Crystal record: InMnO3 (Pnma)

This crystal was built from InCrO3 (Pnma) by replacing Cr by Mn.

PBEsol: plane-wave DFT, gave the structure
PET-OMat-S: machine-learned potential, relaxed for itself
r2SCAN: meta-GGA DFT, at the PBEsol geometry

Computing times, on virtual CPUs of a shared Intel Xeon (Granite Rapids) server
Method | k-points | One run
PBEsol | 6×4×6 | 3 min on 4 CPUs
r2SCAN | 6×4×6 | 2.2 min on 6 CPUs
HSE06 | 3×2×3 | 5.4 min on 4 CPUs
PET-OMat-S | n/a | under 1 s on 1 CPU
One run is the wall time to compute the 20-atom cell from scratch, at fixed geometry with those k-points, plus any analysis of its bands, orbitals and charges, which differs between methods.

A machine-learned potential finds that this structure, once disturbed, distorts and gains at least 18 meV per atom. The density of states is a broadened average over interpolated bands, and can be 20% or more from the value at the Fermi level itself. PBEsol often misses the gap of magnetic compounds like this one. The formation energy's elemental references include antiferromagnetic fcc Mn. Bulk InMnO3 was computed with parallel spins. At its relaxed geometry under PBEsol, the lower of two antiparallel starts ends about 35 meV per magnetic atom higher, and no other order was tried.

data_InMnO3
_symmetry_space_group_name_H-M 'Pnma'
_symmetry_Int_Tables_number 62
_cell_length_a 5.362
_cell_length_b 7.709
_cell_length_c 5.152
_cell_angle_alpha 90
_cell_angle_beta 90
_cell_angle_gamma 90
loop_
_atom_site_label
_atom_site_fract_x
_atom_site_fract_y
_atom_site_fract_z
O1 0.0557 0.25 0.1244
O2 0.1977 0.0669 0.6963
Mn1 0 0 0
In1 0.0602 0.75 0.4782

At 0 K, PET-OMat-S finds it unstable, with imaginary vibration at the zone centre (down to 96i cm⁻¹).

Formation energy (eV/atom): PBEsol gives −1.607
Spin moment per atom (μB): PBEsol gives 0.80, r2SCAN gives 0.80
Volume per atom (Å³): PBEsol gives 10.65, PET-OMat-S gives 11.36
Density of states within 0.4 eV of E_F (states/eV per atom): PBEsol gives 0.21, r2SCAN gives 0.15

It has no band gap in PBEsol, and the states at the Fermi level are mainly Mn d and O p.

A sample of this composition has been made, with a cell that fits P63cm (Yu et al., 2013).